Relaxed structures: PbSi2

One point defect at a time was put into PbSi2: Si vacancy (site 1 of 8); Si vacancy (site 6 of 8). The perfect cell has 36 atoms. Its lattice was held, and the atoms relaxed.

PbSi2 (P3m1), relaxed in PBEsol (VASP):
{"group": "P3m1", "cell": {"a": 4.174, "c": 20.63}, "sites": [["Pb", "1a", 0, 0, 0.3839], ["Pb", "1b", "1/3", "2/3", 0.0634], ["Pb", "1b", "1/3", "2/3", 0.2066], ["Pb", "1b", "1/3", "2/3", 0.5948], ["Si", "1a", 0, 0, 0.2553], ["Si", "1a", 0, 0, 0.7556], ["Si", "1a", 0, 0, 0.87], ["Si", "1b", "1/3", "2/3", 0.7245], ["Si", "1c", "2/3", "1/3", 0.0154], ["Si", "1c", "2/3", "1/3", 0.4333], ["Si", "1c", "2/3", "1/3", 0.5456], ["Si", "1c", "2/3", "1/3", 0.9017]]}

A neutral Si vacancy (site 1 of 8) in PbSi2 (P3m1), 36-atom cell, relaxed in PBEsol (VASP):
{"group": "P31m", "cell": {"a": 7.23, "c": 20.63}, "sites": [["Pb", "1a", 0, 0, 0.6153], ["Pb", "2b", "1/3", "2/3", 0.6161], ["Pb", "3c", 0, 0.6639, 0.9454], ["Pb", "3c", 0, 0.666, 0.7985], ["Pb", "3c", 0, 0.6738, 0.3952], ["Si", "1a", 0, 0, 0.1983], ["Si", "1a", 0, 0, 0.7464], ["Si", "2b", "1/3", "2/3", 0.1308], ["Si", "2b", "1/3", "2/3", 0.2447], ["Si", "2b", "1/3", "2/3", 0.7462], ["Si", "3c", 0, 0.3267, 0.9997], ["Si", "3c", 0, 0.3282, 0.1132], ["Si", "3c", 0, 0.3347, 0.5627], ["Si", "3c", 0, 0.3374, 0.4501], ["Si", "3c", 0, 0.6768, 0.2634]]}

A neutral Si vacancy (site 6 of 8) in PbSi2 (P3m1), 36-atom cell, relaxed in PBEsol (VASP):
{"group": "P31m", "cell": {"a": 7.23, "c": 20.63}, "sites": [["Pb", "3c", 0, 0.3064, 0.4116], ["Pb", "3c", 0, 0.3289, 0.7878], ["Pb", "3c", 0, 0.3339, 0.9333], ["Pb", "3c", 0, 0.7188, 0.6044], ["Si", "1a", 0, 0, 0.0991], ["Si", "1a", 0, 0, 0.4904], ["Si", "1a", 0, 0, 0.9846], ["Si", "2b", "1/3", "2/3", 0.0987], ["Si", "2b", "1/3", "2/3", 0.4555], ["Si", "2b", "1/3", "2/3", 0.5672], ["Si", "2b", "1/3", "2/3", 0.9845], ["Si", "3c", 0, 0.3305, 0.2798], ["Si", "3c", 0, 0.6646, 0.7362], ["Si", "3c", 0, 0.6655, 0.1321], ["Si", "3c", 0, 0.6663, 0.2474]]}
